SrTeH6 (C2/m)

SrTeH6 was derived from SrTeF6 (C2/m) by replacing F by H.

How was it computed?
PBEsol: plane-wave DFT (GPAW), gave the structure
HSE06: hybrid DFT (VASP), at the PBEsol geometry
SevenNet-0: machine-learned potential, relaxed for itself

Computing times, on virtual CPUs of a shared Intel Xeon server
Method | k-points | One run
PBEsol (GPAW) | 5×5×5 | 76 s on 2 CPUs
r2SCAN (GPAW) | 5×5×5 | 3 min on 2 CPUs
TASK (VASP) | 5×5×5 | not given
HSE06 (VASP) | 3×3×3 | not given
SevenNet-0 | n/a | under 1 s on 1 CPU
One run is the wall time to compute the 8-atom cell from scratch, at fixed geometry with those k-points, plus any analysis of its bands, orbitals and charges, which differs between methods.

A machine-learned potential finds that this structure, once disturbed, distorts and gains at least 95 meV per atom. The relaxed crystal lies within 0.1 Å of the higher symmetry Fm-3m. In a test of crystals so near a higher symmetry, about one in twenty had stopped over 1 meV per atom short of its minimum. Spin-orbit coupling is left out of the properties listed below, though the crystal holds Te.

Where are the atoms?
The crystal is monoclinic (C2/m). Its primitive cell in JSON:
{"lattice_angstrom": [[5.3175, -3.0712, -0.3396], [5.3175, 3.0712, -0.3396], [-3.231, 0.0, 5.2351]], "species": ["H", "H", "H", "H", "H", "H", "Sr", "Te"], "fractional": [[0.2779, 0.2779, 0.2797], [0.7221, 0.7221, 0.7203], [0.723, 0.2788, 0.723], [0.277, 0.7212, 0.277], [0.7212, 0.277, 0.277], [0.2788, 0.723, 0.723], [0.0, 0.0, 0.0], [0.5, 0.5, 0.5]]}

What does the calculation predict?
Method | Band gap (eV) | Formation energy (eV/atom) | Volume per atom (Å³) | Bulk modulus (GPa)
PBEsol | 1.57 | 0.289 | 20.53 | n/a
HSE06 | 2.17 | n/a | n/a | n/a
SevenNet-0 | n/a | 0.184 | 22.10 | 28

In PBEsol the gap is direct; the valence edge is mainly Te s and H s; the conduction edge is mainly Te p and Sr s.

What is known of its stability?
At 0 K, PBEsol finds it unstable, with imaginary vibration at the zone centre (down to 28i cm⁻¹). In PBEsol it is unstable against its elements.